Relaxed structures from a DFT study of interstitial C in HfO2 (P42/nmc)

They can include metastable forms and reference structures, such as a clean host or a free molecule. Learned potentials proposed many of the starting structures, and made any amorphous part.

A periodic cell (CHf48O96, charge +2), relaxed in r2SCAN:
145
Lattice="0 -7.1528 10.4038 7.1528 -10.7293 0 7.1528 10.7293 0" pbc="T T T"
O 4.573 -2.686 0.24
O 8.014 0.953 0.228
O 8.073 4.564 0.248
O 8.068 -2.656 0.293
O 11.579 -2.62 0.347
O 1.043 0.847 0.297
O 4.527 0.908 0.305
O 11.657 0.905 0.258
O 4.462 4.498 0.269
O 8.145 8.034 0.308
O 4.719 -6.289 0.397
O 8.073 -6.259 0.355
Hf 4.473 -0.918 1.242
Hf 7.915 2.739 1.217
Hf 8.069 -8.101 1.292
Hf 4.497 -4.479 1.283
Hf 8.036 -4.456 1.337
Hf 11.577 -4.463 1.3
Hf 0.885 -0.923 1.315
Hf 7.973 -0.857 1.266
Hf 4.446 2.683 1.296
Hf 11.673 2.661 1.307
Hf 11.541 -0.844 1.368
Hf 7.964 6.297 1.373
O 9.723 -0.446 2.168
O 9.784 2.807 2.209
O 6.197 3.072 2.224
O 9.833 -7.969 2.349
O 2.679 -4.365 2.301
O 6.279 -4.329 2.346
O 2.717 -0.827 2.302
O 13.403 -0.757 2.35
O 6.172 6.537 2.318
O 6.319 -7.983 2.382
O 9.822 -4.261 2.363
O 6.219 -0.841 2.365
O 7.794 1.162 2.791
O 8.088 -9.778 2.859
O 4.471 -6.156 2.923
O 8.033 -6.134 2.935
O 11.541 -6.062 2.891
O 0.859 -2.551 2.946
O 4.461 -2.624 2.862
O 8.076 -2.488 2.917
O 4.499 1.058 2.91
O 11.612 1.071 2.896
O 7.984 4.729 2.91
O 11.508 -2.346 3.006
Hf 9.642 1.242 3.578
Hf 6.318 -9.824 3.827
Hf 2.657 -6.081 3.833
Hf 6.258 -2.695 3.844
Hf 9.821 -6.34 3.901
Hf 2.696 -2.648 3.863
Hf 13.342 -2.608 3.946
Hf 2.716 0.898 3.882
Hf 6.201 4.489 3.936
Hf 6.251 -6.308 3.965
Hf 9.791 -2.836 4.004
Hf 6.205 0.796 4.017
O 9.845 -0.674 4.644
O 9.357 2.922 4.734
O 2.512 -4.396 4.939
O 6.261 -4.434 4.932
O 13.115 -4.388 4.864
O 2.583 -0.881 4.916
O 6.175 2.651 4.885
O 5.933 -8.15 4.951
O 9.803 -8.081 4.953
O 9.696 -4.608 4.959
O 6.226 -0.984 5.01
O 6.064 -11.496 5.06
O 7.966 -9.791 5.437
O 10.87 1.11 5.356
O 7.851 -6.37 5.511
O 11.582 -6.331 5.479
O 4.353 -6.242 5.506
O 4.36 -2.699 5.46
O 8.194 -2.65 5.519
C 10.732 -0.165 5.455
O 4.439 0.816 5.504
O 7.944 0.848 5.491
O 7.818 -13.374 5.577
O 11.385 -2.726 5.609
O 7.685 4.584 5.572
Hf 8.021 2.754 6.414
Hf 8.074 -11.55 6.452
Hf 11.651 -8.096 6.5
Hf 11.642 -4.578 6.513
Hf 4.475 -4.452 6.495
Hf 8.036 -4.51 6.504
Hf 4.424 -0.955 6.546
Hf 8.117 -8.079 6.585
Hf 4.529 -7.954 6.617
Hf 0.914 -4.425 6.593
Hf 7.936 -0.891 6.59
Hf 11.824 -1.236 6.926
O 2.652 -8.208 7.421
O 9.784 -11.768 7.529
O 9.889 -8.127 7.533
O 2.74 -4.682 7.513
O 6.217 -4.665 7.5
O 9.829 -4.483 7.53
O 13.389 -4.547 7.548
O 9.792 -1.074 7.528
O 6.255 2.555 7.53
O 6.307 -8.1 7.566
O 6.193 -0.988 7.584
O 6.509 -11.824 7.727
O 4.568 -10.007 7.994
O 8.091 -9.841 8.072
O 4.479 -6.482 8.136
O 0.902 -6.379 8.102
O 8.106 -6.306 8.071
O 11.635 -6.318 8.064
O 4.464 -2.775 8.068
O 7.94 -2.81 8.081
O 4.459 0.78 8.13
O 8.127 -13.744 8.23
O 8.04 0.692 8.151
O 11.67 -2.779 8.269
Hf 2.718 -9.889 9.065
Hf 2.673 -6.272 9.125
Hf 6.306 -6.25 9.09
Hf 13.415 -6.294 9.086
Hf 9.868 -6.21 9.123
Hf 9.726 -2.696 9.075
Hf 6.207 -2.624 9.15
Hf 6.256 0.915 9.128
Hf 6.323 -9.846 9.158
Hf 9.854 -9.795 9.16
Hf 2.714 -2.677 9.162
Hf 6.37 -13.464 9.265
O 2.8 -8.108 10.06
O 13.494 -8.059 10.149
O 6.305 -8.045 10.142
O 9.826 -8.012 10.1
O 2.73 -4.484 10.149
O 6.28 -4.442 10.096
O 9.893 -4.437 10.116
O 10.035 -0.94 10.091
O 6.38 -15.308 10.192
O 6.344 -11.618 10.199
O 9.84 -11.619 10.154
O 6.228 -0.864 10.179

A periodic cell (CHf48O96, charge +4), relaxed in r2SCAN:
145
Lattice="0 -7.1528 10.4038 7.1528 -10.7293 0 7.1528 10.7293 0" pbc="T T T"
O 8.027 0.919 0.218
O 11.66 0.891 0.23
O 4.677 -6.393 0.299
O 8.013 -6.172 0.291
O 4.382 -2.739 0.332
O 7.904 -2.61 0.3
O 11.754 -2.609 0.288
O 7.882 4.337 0.281
O 4.511 4.581 0.277
O 8.167 7.989 0.339
O 1.515 0.778 0.452
O 3.865 0.772 0.459
C 2.688 0.039 0.585
Hf 8.058 -7.917 1.305
Hf 4.466 -4.601 1.277
Hf 8.01 -4.386 1.329
Hf 11.635 -4.377 1.332
Hf 11.521 -0.86 1.291
Hf 8.118 -0.84 1.262
Hf 4.435 2.834 1.281
Hf 8.031 6.13 1.272
Hf 0.595 -1.053 1.444
Hf 8.02 2.632 1.392
Hf 11.605 2.624 1.381
Hf 4.774 -1.057 1.452
O 2.682 -0.699 1.757
O 6.281 -8.119 2.326
O 9.836 -8.137 2.347
O 9.828 -4.61 2.279
O 6.199 -4.445 2.344
O 6.202 2.609 2.332
O 9.818 2.703 2.322
O 6.301 6.323 2.339
O 2.672 -4.44 2.353
O 6.475 -1.008 2.438
O 13.197 -0.984 2.428
O 9.81 -0.926 2.365
O 4.485 4.405 2.85
O 7.996 -10.073 2.909
O 4.458 -6.293 2.871
O 8.022 -6.342 2.858
O 8.09 -2.866 2.931
O 11.56 -2.813 2.912
O 0.912 -2.483 2.936
O 4.444 -2.506 2.927
O 4.512 0.625 2.921
O 8.057 0.924 2.877
O 11.58 0.909 2.88
O 8.024 4.441 2.863
Hf 6.236 -9.864 3.929
Hf 2.665 -6.314 3.901
Hf 6.243 -6.303 3.93
Hf 9.828 -6.258 3.867
Hf 6.293 -2.714 3.947
Hf 13.37 -2.699 3.941
Hf 2.677 0.915 3.919
Hf 6.255 0.862 3.945
Hf 6.248 4.43 3.943
Hf 2.677 -2.82 3.992
Hf 9.824 -2.702 3.954
Hf 9.817 0.86 3.962
O 2.688 -0.933 4.75
O 6.278 -8.093 4.941
O 9.842 -8.033 4.928
O 6.253 -4.502 4.95
O 9.829 -4.495 4.933
O 13.414 -4.485 4.947
O 6.229 2.642 4.942
O 9.814 2.652 4.901
O 6.285 -11.64 4.976
O 2.673 -4.571 4.952
O 6.217 -0.925 4.978
O 9.823 -0.924 4.972
O 8.028 -6.273 5.448
O 4.459 -9.855 5.501
O 8.107 -9.843 5.483
O 4.52 -6.293 5.469
O 11.646 -6.259 5.452
O 0.924 -2.719 5.492
O 4.434 -2.73 5.485
O 8.015 -2.683 5.496
O 11.642 -2.678 5.491
O 4.425 0.888 5.485
O 8.038 0.871 5.502
O 7.982 4.44 5.468
Hf 8.01 -11.642 6.485
Hf 4.477 -8.069 6.515
Hf 8.058 -8.071 6.478
Hf 11.612 -8.061 6.478
Hf 0.827 -4.506 6.487
Hf 4.537 -4.507 6.488
Hf 8.057 -4.496 6.463
Hf 11.609 -4.48 6.469
Hf 4.507 -0.913 6.476
Hf 8.044 -0.914 6.545
Hf 11.629 -0.91 6.545
Hf 8.052 2.659 6.509
O 2.686 -7.745 7.388
O 2.683 -4.457 7.447
O 9.835 -11.564 7.462
O 6.247 -11.5 7.546
O 9.833 -8.069 7.522
O 6.318 -4.434 7.55
O 9.834 -4.387 7.513
O 6.268 -0.782 7.545
O 6.28 -7.983 7.556
O 13.348 -4.431 7.55
O 9.837 -0.831 7.591
O 6.243 2.733 7.551
O 8.117 -6.215 8.023
O 11.558 -6.235 8.024
O 8.041 -13.358 8.079
O 8.023 -9.786 8.099
O 4.415 -9.712 8.125
O 0.821 -6.145 8.079
O 4.547 -6.149 8.084
O 4.478 -2.635 8.073
O 8.031 -2.611 8.101
O 11.646 -2.606 8.105
O 4.494 0.942 8.092
O 8.111 1.016 8.124
Hf 2.683 -6.023 8.808
Hf 9.838 -9.79 9.006
Hf 6.357 -6.264 8.992
Hf 13.317 -6.279 8.992
Hf 9.836 -2.764 9.021
Hf 6.237 -9.841 9.105
Hf 9.839 -6.236 9.108
Hf 6.228 -2.723 9.147
Hf 2.683 -2.535 9.073
Hf 6.284 0.892 9.094
Hf 6.295 -13.467 9.161
Hf 2.687 -9.995 9.204
O 2.688 -7.954 9.879
O 6.602 -15.362 10.122
O 6.204 -11.612 10.114
O 9.829 -11.503 10.117
O 5.935 -4.613 10.127
O 9.871 -4.472 10.133
O 2.705 -4.313 10.062
O 6.348 -0.879 10.111
O 9.828 -8.037 10.151
O 13.611 -7.953 10.194
O 6.09 -7.936 10.214
O 9.853 -1.07 10.185

A periodic cell (CHf48O96), relaxed in r2SCAN:
145
Lattice="0 -7.1528 10.4038 7.1528 -10.7293 0 7.1528 10.7293 0" pbc="T T T"
O 8.051 -2.591 0.224
O 0.919 0.75 0.217
O 4.579 -6.277 0.3
O 4.618 -2.725 0.339
O 11.52 -2.714 0.307
O 4.498 0.917 0.292
O 8.043 0.939 0.316
O 11.65 0.913 0.297
O 4.396 4.467 0.311
O 8.061 4.495 0.275
O 8.084 8.022 0.285
O 8.101 -6.293 0.528
Hf 8.071 -8.194 1.209
Hf 8.069 -4.375 1.206
Hf 4.482 -4.497 1.339
Hf 11.671 -4.476 1.333
Hf 0.916 -0.97 1.345
Hf 4.506 -0.904 1.284
Hf 11.63 -0.911 1.265
Hf 8.063 -0.818 1.308
Hf 4.51 2.687 1.343
Hf 8.051 2.708 1.31
Hf 11.61 2.675 1.342
Hf 8.064 6.249 1.326
O 6.323 -7.925 2.326
O 9.819 -7.912 2.325
O 6.32 -4.663 2.321
O 9.826 -4.635 2.314
O 2.675 -4.426 2.33
O 2.719 -0.911 2.305
O 6.276 -0.935 2.319
O 9.862 -0.912 2.3
O 13.415 -0.873 2.301
O 6.3 2.579 2.331
O 9.812 2.591 2.307
O 6.304 6.347 2.331
O 8.085 -9.802 2.776
O 8.074 -2.758 2.785
O 4.666 4.473 2.848
O 4.327 -6.284 2.852
O 4.496 -2.713 2.908
O 11.642 -2.676 2.887
O 0.911 -2.589 2.936
O 8.06 0.787 2.925
O 4.485 0.882 2.882
O 11.647 0.931 2.902
O 8.049 4.476 2.854
Hf 6.313 -9.76 3.812
O 8.069 -6.255 3.844
Hf 6.318 -2.685 3.834
Hf 9.833 -2.69 3.833
Hf 2.695 0.976 3.845
Hf 2.713 -2.592 3.944
Hf 6.277 0.875 3.944
Hf 9.844 0.872 3.934
Hf 2.61 -6.206 3.97
Hf 5.995 -6.23 3.978
Hf 10.154 -6.218 3.974
Hf 13.418 -2.592 3.951
Hf 6.36 4.514 3.997
O 10.329 -8.084 4.822
O 5.893 -4.364 4.845
O 10.285 -4.364 4.833
O 6.368 -11.459 4.894
O 5.936 -8.111 4.883
O 2.603 -4.404 4.922
O 13.513 -4.401 4.926
O 6.384 -0.988 4.901
O 9.736 -0.985 4.893
O 2.63 -0.748 4.899
O 6.384 2.693 4.913
O 9.732 2.69 4.895
C 8.283 -6.288 5.341
O 8.094 -9.602 5.394
O 8.059 -2.86 5.423
O 4.304 -6.237 5.476
O 11.789 -6.22 5.512
O 11.865 -2.558 5.54
O 8.055 0.85 5.525
O 8.062 4.519 5.504
O 4.23 -9.881 5.561
O 0.908 -2.565 5.575
O 4.261 -2.579 5.555
O 4.732 0.837 5.553
O 6.997 -6.207 5.973
Hf 8.051 -11.427 6.429
Hf 8.048 -0.986 6.426
Hf 4.444 -8.053 6.478
Hf 11.649 -8.058 6.5
Hf 0.909 -4.374 6.537
Hf 4.437 -4.405 6.479
Hf 11.67 -4.378 6.484
Hf 8.058 2.675 6.476
Hf 4.443 -0.866 6.594
Hf 11.639 -0.857 6.604
Hf 7.969 -8.009 6.681
Hf 8.008 -4.477 6.665
O 6.312 -11.577 7.516
O 9.786 -11.506 7.51
O 2.683 -8.069 7.529
O 9.852 -8.025 7.502
O 2.697 -4.462 7.545
O 9.88 -4.479 7.519
O 13.43 -4.466 7.538
O 9.805 -0.979 7.52
O 6.285 -0.943 7.527
O 6.3 2.665 7.528
O 6.147 -8.174 7.596
O 6.165 -4.317 7.586
O 8.039 -9.776 8.058
O 0.917 -6.277 8.064
O 4.487 -6.258 8.068
O 11.662 -6.295 8.093
O 8.055 -2.723 8.095
O 11.652 -2.67 8.115
O 4.41 -2.566 8.147
O 4.481 0.897 8.115
O 8.056 0.87 8.102
O 8.06 -13.491 8.215
O 4.44 -9.96 8.154
O 8.043 -6.237 8.178
Hf 2.658 -9.865 9.104
Hf 6.247 -9.826 9.126
Hf 9.826 -9.821 9.101
Hf 2.69 -6.314 9.067
Hf 13.448 -6.316 9.076
Hf 9.908 -6.231 9.106
Hf 6.23 -2.661 9.089
Hf 9.846 -2.669 9.098
Hf 6.276 0.875 9.08
Hf 6.268 -13.455 9.152
Hf 6.202 -6.221 9.169
Hf 2.669 -2.723 9.192
O 6.38 -15.262 10.122
O 6.397 -11.643 10.108
O 9.717 -11.611 10.098
O 2.808 -8.099 10.113
O 13.348 -8.105 10.117
O 6.25 -8.003 10.14
O 9.862 -8.004 10.107
O 2.627 -4.545 10.131
O 9.884 -4.442 10.127
O 6.208 -0.884 10.148
O 9.916 -0.908 10.146
O 6.233 -4.426 10.157

A periodic cell (CHf48O96, charge +1, atomic moments summing to 0.7 μB), relaxed in r2SCAN:
145
Lattice="0 -7.1528 10.4038 7.1528 -10.7293 0 7.1528 10.7293 0" pbc="T T T"
C 6.116 3.082 0.11
O 4.457 0.947 0.209
O 4.578 -6.257 0.306
O 7.982 -6.293 0.304
O 11.72 -2.814 0.32
O 7.941 -2.611 0.327
O 0.879 0.83 0.284
O 11.742 0.832 0.304
O 8.426 4.509 0.346
O 8.087 7.962 0.3
O 4.68 -2.588 0.353
O 3.96 4.593 0.431
O 8.572 0.78 0.466
Hf 7.96 -8.101 1.243
Hf 11.729 2.652 1.228
Hf 8.051 -4.466 1.273
Hf 4.493 -4.432 1.312
Hf 0.921 -0.951 1.316
Hf 11.605 -0.967 1.298
Hf 4.494 -0.806 1.272
Hf 8.398 2.638 1.292
Hf 4.16 2.731 1.29
Hf 8.065 6.21 1.345
Hf 11.656 -4.492 1.426
Hf 8.012 -0.917 1.381
O 6.268 2.873 1.473
O 2.681 -4.501 2.338
O 6.28 -4.359 2.319
O 9.829 -4.41 2.347
O 13.426 -1.006 2.284
O 2.745 -0.761 2.302
O 6.268 -8.059 2.366
O 9.638 -8.029 2.392
O 9.831 -0.909 2.35
O 6.229 -0.753 2.381
O 10.059 2.698 2.4
O 6.31 6.232 2.416
O 8.01 -9.919 2.891
O 4.525 -6.141 2.888
O 8.022 -6.14 2.903
O 4.454 -2.674 2.913
O 11.632 -2.702 2.928
O 0.956 -2.631 2.903
O 8.024 -2.593 2.925
O 11.655 0.78 2.904
O 8.009 1.128 2.919
O 4.506 1.164 2.866
O 8.044 4.33 2.908
O 4.493 4.388 2.916
Hf 6.257 -9.808 3.915
Hf 6.267 -6.25 3.919
Hf 2.738 -6.242 3.88
Hf 9.801 -6.228 3.903
Hf 6.239 -2.744 3.914
Hf 9.817 -2.658 3.933
Hf 13.45 -2.592 3.883
Hf 2.67 0.928 3.881
Hf 9.857 0.908 3.896
Hf 2.715 -2.666 3.966
Hf 6.244 0.816 3.991
Hf 6.286 4.62 4.001
O 6.253 2.728 4.723
O 6.245 -8.047 4.933
O 9.906 -8.002 4.932
O 2.679 -4.476 4.941
O 6.227 -4.49 4.937
O 9.716 -0.85 4.922
O 2.781 -0.842 4.893
O 9.761 2.696 4.937
O 6.264 -11.589 4.952
O 9.83 -4.471 4.954
O 13.418 -4.326 4.987
O 6.233 -0.96 4.963
O 4.408 -9.823 5.484
O 8.105 -9.807 5.476
O 4.414 -6.274 5.457
O 8.064 -6.257 5.494
O 11.717 -6.175 5.509
O 4.427 -2.697 5.523
O 8.054 -2.713 5.504
O 0.963 -2.616 5.5
O 11.535 -2.615 5.513
O 4.562 0.916 5.488
O 7.924 0.903 5.508
O 7.948 4.545 5.51
Hf 11.635 -7.987 6.447
Hf 8.015 2.721 6.444
Hf 8.019 -11.585 6.527
Hf 4.405 -8.053 6.504
Hf 8.078 -8.036 6.532
Hf 4.388 -4.492 6.485
Hf 8.101 -4.477 6.511
Hf 0.859 -4.402 6.549
Hf 11.62 -4.402 6.546
Hf 4.453 -0.871 6.495
Hf 8.086 -0.889 6.495
Hf 11.647 -0.866 6.537
O 6.253 2.748 7.445
O 9.811 -11.561 7.486
O 6.254 -11.51 7.547
O 2.608 -8.064 7.515
O 9.888 -8.071 7.503
O 6.229 -7.893 7.483
O 6.227 -4.457 7.501
O 6.264 -0.94 7.531
O 9.868 -0.776 7.51
O 2.647 -4.398 7.554
O 9.841 -4.438 7.566
O 13.395 -4.413 7.561
O 4.369 -6.246 8.008
O 8.005 -13.344 8.087
O 4.496 -9.69 8.123
O 8.018 -9.706 8.087
O 8.099 -6.333 8.104
O 0.88 -6.216 8.09
O 11.629 -6.248 8.092
O 4.425 -2.622 8.132
O 8.144 -2.595 8.056
O 11.648 -2.613 8.091
O 4.516 0.823 8.089
O 8.001 0.844 8.103
Hf 6.185 -6.327 8.901
Hf 6.299 -2.631 8.871
Hf 2.652 -9.828 9.044
Hf 9.847 -9.846 9.019
Hf 6.259 -13.421 9.142
Hf 13.393 -6.351 9.093
Hf 2.625 -6.292 9.11
Hf 2.64 -2.645 9.149
Hf 6.268 -9.809 9.198
Hf 9.867 -6.335 9.157
Hf 9.89 -2.659 9.161
Hf 6.248 0.765 9.169
O 7.152 -4.664 9.845
O 9.54 -11.542 10.042
O 6.278 -15.248 10.128
O 6.291 -11.615 10.124
O 10.079 -8.161 10.085
O 2.703 -8.075 10.124
O 13.455 -8.14 10.073
O 6.364 -7.897 10.136
O 10.023 -4.484 10.148
O 10.092 -0.817 10.089
O 2.594 -4.512 10.151
O 6.303 -1.054 10.187

A periodic cell (CHf48O96, charge +3, atomic moments summing to 0.7 μB), relaxed in r2SCAN:
145
Lattice="0 -7.1528 10.4038 7.1528 -10.7293 0 7.1528 10.7293 0" pbc="T T T"
O 4.583 0.903 0.216
O 11.673 0.954 0.206
O 4.573 -6.333 0.267
O 7.973 -6.126 0.258
O 8.096 -2.687 0.257
O 11.654 -2.658 0.327
O 4.246 -2.61 0.294
O 8.04 0.849 0.265
O 4.514 4.433 0.268
O 8.064 4.455 0.278
O 8.102 8.023 0.326
C 2.274 0.065 0.488
O 1.079 0.736 0.485
Hf 4.42 -4.495 1.209
Hf 11.498 -0.816 1.18
Hf 8.007 -7.867 1.252
Hf 11.586 -4.473 1.316
Hf 7.962 -4.395 1.347
Hf 4.717 -0.895 1.319
Hf 8.111 -0.916 1.285
Hf 4.437 2.678 1.288
Hf 8.004 2.659 1.286
Hf 8.024 6.191 1.295
Hf 11.596 2.674 1.365
Hf 0.477 -1.1 1.532
O 2.604 -0.548 1.655
O 9.774 -8.193 2.292
O 6.277 -8.148 2.313
O 9.758 -4.662 2.253
O 2.665 -4.427 2.339
O 6.145 -4.362 2.312
O 9.845 -0.977 2.348
O 6.214 2.599 2.312
O 9.801 2.709 2.292
O 6.279 6.263 2.335
O 6.396 -0.944 2.372
O 13.064 -1.095 2.462
O 4.462 -6.306 2.843
O 7.975 -6.331 2.839
O 11.565 0.921 2.846
O 8.041 -2.778 2.888
O 0.871 -2.55 2.944
O 4.371 -2.413 2.876
O 4.458 0.728 2.88
O 8.058 0.895 2.876
O 4.449 4.397 2.868
O 8.009 4.437 2.87
O 7.929 -10.216 2.994
O 11.511 -3.027 2.981
Hf 2.653 -6.332 3.867
Hf 6.21 -6.311 3.931
Hf 9.796 -6.237 3.865
Hf 6.194 -2.668 3.881
Hf 2.618 0.928 3.902
Hf 6.247 0.898 3.903
Hf 9.805 0.866 3.921
Hf 6.226 4.44 3.912
Hf 6.176 -9.892 3.954
Hf 2.667 -2.821 3.987
Hf 13.273 -2.758 3.952
Hf 9.773 -2.692 3.95
O 2.667 -0.921 4.746
O 6.272 -8.104 4.923
O 9.783 -8.026 4.893
O 2.764 -4.583 4.925
O 6.232 -4.471 4.886
O 9.796 -4.496 4.926
O 6.223 -0.891 4.934
O 9.835 -0.913 4.95
O 9.863 2.644 4.882
O 6.236 2.664 4.933
O 6.289 -11.692 4.984
O 13.424 -4.519 4.97
O 4.564 -6.31 5.438
O 4.452 -2.696 5.439
O 4.5 -9.881 5.473
O 8.09 -9.844 5.502
O 7.988 -6.258 5.453
O 11.61 -6.265 5.455
O 1.003 -2.754 5.508
O 8.032 -2.671 5.477
O 11.634 -2.697 5.5
O 4.414 0.908 5.477
O 8.049 0.894 5.488
O 8.052 4.446 5.479
Hf 4.56 -4.507 6.421
Hf 8.055 -11.66 6.451
Hf 4.52 -8.086 6.471
Hf 8.065 -8.055 6.48
Hf 11.631 -8.055 6.495
Hf 0.853 -4.515 6.527
Hf 8.042 -4.479 6.464
Hf 11.603 -4.507 6.491
Hf 4.509 -0.902 6.453
Hf 8.047 -0.9 6.509
Hf 11.64 -0.924 6.544
Hf 8.071 2.67 6.513
O 9.859 -11.575 7.45
O 2.737 -7.841 7.396
O 6.288 -11.587 7.542
O 6.288 -8.055 7.547
O 9.836 -8 7.505
O 2.738 -4.444 7.451
O 9.818 -4.42 7.521
O 13.362 -4.422 7.542
O 6.303 -4.319 7.484
O 6.264 -0.781 7.518
O 9.833 -0.763 7.544
O 6.267 2.798 7.545
O 11.589 -6.201 8.038
O 4.616 -6.139 7.983
O 8.064 -13.398 8.082
O 4.465 -9.771 8.081
O 8.08 -9.811 8.076
O 8.037 -6.21 8.052
O 0.892 -6.127 8.116
O 4.492 -2.603 8.05
O 8.068 -2.56 8.082
O 11.611 -2.6 8.091
O 4.503 1 8.102
O 8.065 1.025 8.113
Hf 2.808 -6.033 8.824
Hf 6.297 -9.839 9.021
Hf 13.351 -6.26 9.027
Hf 2.722 -2.606 9.048
Hf 6.273 -13.404 9.111
Hf 2.698 -9.944 9.115
Hf 9.863 -9.836 9.066
Hf 6.298 -6.279 9.14
Hf 9.802 -6.233 9.052
Hf 6.263 -2.684 9.084
Hf 9.82 -2.745 9.084
Hf 6.277 0.885 9.116
O 2.482 -7.871 9.809
O 6.512 -15.263 10.099
O 6.134 -11.553 10.116
O 9.947 -11.599 10.075
O 9.866 -8.019 10.113
O 6.346 -4.468 10.089
O 9.806 -4.492 10.118
O 2.616 -4.401 10.083
O 9.883 -0.972 10.126
O 6.288 -0.885 10.119
O 6.247 -8.102 10.177
O 13.448 -8.012 10.222

A periodic cell (CHf20O40, charge +2), relaxed in r2SCAN:
61
Lattice="3.5764 7.1528 -5.2019 3.5764 7.1528 5.2019 7.1528 -3.5764 -5.2019" pbc="T T T"
O 9.778 2.727 -7.993
O 8.079 4.669 -7.45
Hf 6.236 4.553 -6.569
Hf 9.839 4.371 -6.398
O 6.138 2.633 -5.655
O 6.178 6.305 -5.452
O 9.803 6.254 -5.529
O 9.682 2.532 -5.37
O 13.418 9.827 -5.37
O 7.889 0.606 -5.149
O 7.927 4.447 -4.954
O 8.038 8.029 -5.021
O 11.614 8.03 -5.021
O 4.428 4.431 -4.915
Hf 7.712 2.45 -4.359
Hf 8.038 6.291 -4.035
Hf 8.08 9.781 -3.973
Hf 4.434 2.628 -3.92
Hf 11.591 6.237 -3.873
Hf 11.604 9.806 -3.935
Hf 8.209 -0.884 -3.754
Hf 4.484 6.164 -3.777
O 6.234 2.743 -2.97
O 6.365 -0.764 -2.928
O 2.721 2.822 -2.877
O 9.752 6.252 -2.908
O 9.807 9.99 -2.938
C 8.756 3.436 -2.826
O 6.375 6.063 -2.843
O 10.026 3.224 -2.697
O 6.37 9.86 -2.75
O 8.199 0.99 -2.468
O 8.013 8.035 -2.465
O 4.527 0.93 -2.391
O 11.54 8.066 -2.44
O 4.432 4.585 -2.278
O 7.948 11.872 -2.323
O 4.511 8.01 -2.201
O 8.261 4.27 -1.963
Hf 6.372 0.859 -1.395
Hf 2.597 4.391 -1.377
Hf 9.743 7.891 -1.423
Hf 2.831 0.911 -1.293
Hf 6.339 8.033 -1.293
Hf 6.192 4.468 -1.217
Hf 6.278 11.549 -1.154
Hf 10.174 4.529 -0.99
O 6.224 2.609 -0.353
O 9.504 6.231 -0.296
O 2.757 2.69 -0.197
O 6.12 6.298 -0.249
O 6.15 9.767 -0.209
O 7.957 8.05 0.218
O 4.568 4.43 0.259
O 7.793 4.466 0.431
O 4.25 8.002 0.431
O 0.86 0.917 0.479
Hf 4.566 6.17 1.247
Hf 8.101 6.254 1.349
O 6.24 6.374 2.361
O 4.61 8.452 3.09
